Relaxed structures: Hg2ZnTe3

Biaxial strain was applied to Hg2ZnTe3 in the (010) plane. Positive strain is tensile. Indices refer to the conventional cell of the ordered crystal (Imm2). On the cubic axes of the simpler crystal in which Zn and Hg aren't told apart, (010) is of the type {110}. The atoms and the rest of the lattice relaxed, so that the only stress is the imposed one.

Hg2ZnTe3 (Imm2), relaxed in LDA:
{"group": "Imm2", "cell": {"a": 4.438, "b": 13.314, "c": 6.298}, "sites": [["Hg", "4d", 0, 0.3363, 0.0014], ["Te", "2b", 0, 0.5, 0.2757], ["Te", "4d", 0, 0.1593, 0.2363], ["Zn", "2a", 0, 0, 0.9989]]}

Hg2ZnTe3 (Imm2), -0.75% biaxial strain in the (010) plane, relaxed in LDA:
{"group": "Imm2", "cell": {"a": 4.405, "b": 13.404, "c": 6.251}, "sites": [["Hg", "4d", 0, 0.3361, 0.0032], ["Te", "2b", 0, 0.5, 0.2744], ["Te", "4d", 0, 0.1593, 0.2347], ["Zn", "2a", 0, 0, 0.9998]]}

Hg2ZnTe3 (Imm2), +0.75% biaxial strain in the (010) plane, relaxed in LDA:
{"group": "Imm2", "cell": {"a": 4.471, "b": 13.222, "c": 6.345}, "sites": [["Hg", "4d", 0, 0.3365, 0.9996], ["Te", "2b", 0, 0.5, 0.2771], ["Te", "4d", 0, 0.1593, 0.2379], ["Zn", "2a", 0, 0, 0.998]]}

Hg2ZnTe3 (Imm2), +1.5% biaxial strain in the (010) plane, relaxed in LDA:
{"group": "Imm2", "cell": {"a": 4.505, "b": 13.139, "c": 6.393}, "sites": [["Hg", "4d", 0, 0.3368, 0.9979], ["Te", "2b", 0, 0.5, 0.2783], ["Te", "4d", 0, 0.1594, 0.2392], ["Zn", "2a", 0, 0, 0.9975]]}

Hg2ZnTe3 (Imm2), +1.5% biaxial strain in the (010) plane, relaxed in r2SCAN:
{"group": "Imm2", "cell": {"a": 4.596, "b": 13.428, "c": 6.529}, "sites": [["Hg", "4d", 0, 0.3373, 0.9978], ["Te", "2b", 0, 0.5, 0.2785], ["Te", "4d", 0, 0.1595, 0.2384], ["Zn", "2a", 0, 0, 0.999]]}

Hg2ZnTe3 (Imm2), +1.5% biaxial strain in the (010) plane, other dimensions held, relaxed in LDA:
{"group": "Imm2", "cell": {"a": 4.505, "b": 13.314, "c": 6.393}, "sites": [["Hg", "4d", 0, 0.3365, 0.9993], ["Te", "2b", 0, 0.5, 0.2766], ["Te", "4d", 0, 0.1595, 0.238], ["Zn", "2a", 0, 0, 0.9987]]}
